Crystal record: CuCoSnSe4 (Imma)

This crystal was modelled from CuCoSnS4 (Imma) by replacing S by Se.

Structure relaxed by r2SCAN in our DFT code. Also run on that structure: the hybrid HSE06 (VASP). Relaxed separately: PBEsol (our DFT code) and the machine-learned potential PET-OMat-S.

Computing times, on virtual CPUs of a shared AMD EPYC server
Method | k-points | One run
r2SCAN (our DFT code) | 6×6×6 | 90 s on 2 CPUs
PBEsol (our DFT code) | 6×6×6 | 1.8 min on 1 CPU
r2SCAN+rVV10 (our DFT code) | 6×6×6 | 2 min on 4 CPUs
HSE06 (VASP) | 3×3×3 | not given
HSE12s (VASP) | 3×3×3 | not given
PET-OMat-S | n/a | under 1 s on 1 CPU
PBEsol+DMFT (w2dynamics) | 6×6×6 | not given
One run is the wall time to compute the 14-atom cell from scratch, at fixed geometry with those k-points, plus any analysis of its bands, orbitals and charges, which differs between methods. DMFT's k-points and times are for primitive cells, which can have fewer atoms, and one run covers its bands and all the iterations of its loop.

The properties listed below are for a state with no moment on Co. The density of states is a broadened average over interpolated bands, and can be 20% or more from the value at the Fermi level itself.

Property | r2SCAN | HSE06 | PBEsol | PET-OMat-S
Band gap (eV) | 0.28 | 0.60 | 0.00 | n/a
Formation energy (eV/atom) | −0.359 | n/a | −0.302 | −0.291
Volume per atom (Å³) | 20.88 | n/a | 20.34 | 21.32
Bulk modulus (GPa) | 79 | n/a | 81 | 69
Density of states within 0.4 eV of E_F (states/eV per atom) | n/a | n/a | 0.38 | n/a
Shear modulus (GPa) | 40 | n/a | 36 | 32
Debye temperature from elasticity (K) | 303 | n/a | 285 | 271
Highest phonon at Γ (cm⁻¹) | n/a | n/a | 282 | 260

The r2SCAN gap is so narrow that the bands may be crossed or inverted. Dynamical mean-field theory (PBEsol+DMFT in w2dynamics; U = 7.3 eV and J = 0.88 eV on Co d; a static U of 3 eV on Se p) describes the paramagnet at 600 K. Such results depend on U and J, and some true Mott insulators stay metals. The paramagnet is a semimetal, or has a gap too narrow to survive at this temperature. It has no large unscreened d moment.

At 0 K, PBEsol finds no imaginary vibration at the zone centre.

{"space_group": "Imma (No. 74)", "abc_angstrom": [7.393, 7.508, 10.534], "angles": [90, 90, 90], "sites": [["Se", "8h", 0, 0.0317, 0.7476], ["Se", "8i", 0.2443, 0.25, 0.5197], ["Co", "4d", 0.25, 0.25, 0.75], ["Cu", "4e", 0, 0.25, 0.3678], ["Sn", "4a", 0, 0, 0]]}